Relaxed structures from a DFT study of interstitial Zn in TiO2 (P42/mnm)

They can include metastable forms and reference structures, such as a clean host or a free molecule. Learned potentials proposed many of the starting structures, and made any amorphous part.

A periodic cell (O52Ti26Zn, charge +2), relaxed in DD-RSH-CAM:
79
Lattice="9.1927 0 -2.9531 0 4.5963 -8.8593 4.5963 9.1927 0" pbc="T T T"
Ti 6.909 6.995 -10.384
O 8.291 10.043 -10.354
O 10.15 12.901 -10.359
O 8.26 5.492 -10.315
O 10.117 8.349 -10.321
Ti 11.504 11.402 -10.288
Zn 2.312 4.602 -8.873
Ti 4.97 4.609 -8.853
Ti 9.321 4.615 -8.924
O 6.067 6.04 -8.855
O 10.628 6.028 -8.891
O 1.325 6.191 -8.866
O 3.213 7.818 -8.865
O 7.818 7.814 -8.861
Ti 4.607 9.2 -8.863
O 6.002 10.576 -8.857
O 7.89 12.202 -8.857
O 12.403 12.358 -8.874
Ti 9.236 9.153 -8.811
O 10.603 10.598 -8.845
O 0.924 3.782 -7.463
O 3.7 5.42 -7.462
O 5.567 3.727 -7.351
O 8.322 5.509 -7.402
Ti 6.962 6.953 -7.353
Ti 2.27 7.062 -7.363
O 5.516 8.321 -7.379
O 10.111 8.304 -7.376
O 8.306 10.032 -7.358
O 3.71 10.072 -7.378
O 12.929 10.085 -7.37
Ti 6.976 11.316 -7.366
Ti 11.626 11.456 -7.383
Ti 4.541 4.604 -5.965
Ti 9.117 4.609 -5.989
O 3.193 3.17 -5.928
O 7.807 3.196 -5.909
O 6.004 6.035 -5.917
O 10.604 6.015 -5.93
O 3.222 7.803 -5.903
O 7.805 7.783 -5.886
Ti 4.633 9.17 -5.896
O 6.015 10.589 -5.892
O 10.602 10.601 -5.906
Ti 9.287 9.192 -5.827
O 0.899 3.716 -4.456
O 10.103 3.767 -4.458
O 3.713 5.488 -4.451
Ti 6.87 6.901 -4.463
Ti 11.443 6.85 -4.463
O 12.843 10.069 -4.463
Ti 2.308 2.302 -4.433
Ti 6.782 2.34 -4.428
O 5.479 3.712 -4.445
O 8.297 5.493 -4.44
Ti 2.347 6.898 -4.398
O 5.503 8.309 -4.411
O 10.088 8.287 -4.415
O 8.317 10.08 -4.407
O 3.2 3.208 -2.972
O 7.805 3.198 -2.97
Ti 4.583 4.624 -2.968
Ti 9.178 4.649 -3.002
O 5.994 5.993 -2.96
O 10.59 5.983 -2.954
O 12.343 7.756 -2.96
Ti 13.441 9.188 -2.96
O 1.426 1.434 -2.934
O 6.005 1.437 -2.942
O 3.211 7.761 -2.945
O 7.781 7.769 -2.925
Ti 4.678 9.198 -2.898
Ti 9.091 9.184 -2.889
Ti 2.238 2.492 -1.497
O 5.506 3.725 -1.484
O 3.701 5.474 -1.483
Ti 6.945 6.733 -1.502
O 3.699 0.821 -1.4
O 5.518 8.376 -1.401

A periodic cell (O52Ti26Zn, charge +1, net moment 1 μB), relaxed in DD-RSH-CAM:
79
Lattice="9.1927 0 -2.9531 0 4.5963 -8.8593 4.5963 9.1927 0" pbc="T T T"
Ti 6.92 7.006 -10.372
O 8.305 10.041 -10.355
O 10.159 12.91 -10.359
O 8.262 5.492 -10.316
O 10.123 8.344 -10.326
Ti 11.505 11.406 -10.278
Zn 2.31 4.602 -8.881
Ti 4.968 4.618 -8.859
Ti 9.326 4.619 -8.921
O 6.073 6.037 -8.878
O 10.625 6.022 -8.888
O 1.322 6.191 -8.866
O 3.213 7.812 -8.859
O 7.826 7.819 -8.887
Ti 4.618 9.209 -8.851
O 10.604 10.597 -8.852
O 12.404 12.353 -8.877
Ti 9.225 9.14 -8.826
O 5.995 10.572 -8.839
O 7.89 12.203 -8.837
O 0.918 3.785 -7.464
O 3.687 5.419 -7.466
O 5.555 3.71 -7.362
O 8.328 5.499 -7.407
Ti 2.281 7.052 -7.366
O 5.507 8.323 -7.375
O 10.133 8.312 -7.39
O 8.321 10.045 -7.37
O 3.705 10.076 -7.376
O 12.917 10.091 -7.367
Ti 6.987 11.318 -7.371
Ti 11.597 11.46 -7.379
Ti 6.945 6.938 -7.32
Ti 4.582 4.648 -5.962
Ti 9.113 4.598 -5.991
O 5.964 5.994 -6.027
O 7.856 7.818 -5.986
O 3.19 3.16 -5.919
O 7.806 3.197 -5.914
O 10.602 6.013 -5.935
O 3.226 7.796 -5.904
Ti 4.639 9.179 -5.884
O 6.013 10.582 -5.89
O 10.603 10.609 -5.908
Ti 9.259 9.145 -5.838
Ti 2.331 2.318 -4.452
O 0.906 3.711 -4.457
O 10.116 3.758 -4.464
O 3.719 5.497 -4.45
Ti 11.439 6.83 -4.461
O 12.84 10.074 -4.465
Ti 6.77 2.318 -4.429
O 5.483 3.722 -4.445
O 8.316 5.473 -4.447
Ti 2.353 6.915 -4.391
Ti 6.886 6.903 -4.435
O 5.484 8.329 -4.409
O 10.077 8.276 -4.411
O 8.309 10.068 -4.412
O 6.005 1.444 -2.951
O 3.202 3.198 -2.975
O 7.807 3.203 -2.973
Ti 4.597 4.636 -2.96
Ti 9.171 4.641 -3.008
O 10.585 5.983 -2.952
O 12.34 7.756 -2.965
Ti 13.442 9.184 -2.963
O 1.419 1.428 -2.928
O 5.953 5.965 -2.87
O 3.206 7.758 -2.938
Ti 4.688 9.223 -2.908
Ti 9.094 9.184 -2.891
O 7.808 7.804 -2.828
Ti 2.252 2.485 -1.5
O 5.493 3.709 -1.474
O 3.679 5.461 -1.471
Ti 6.946 6.746 -1.518
O 3.708 0.835 -1.391
O 5.512 8.378 -1.397
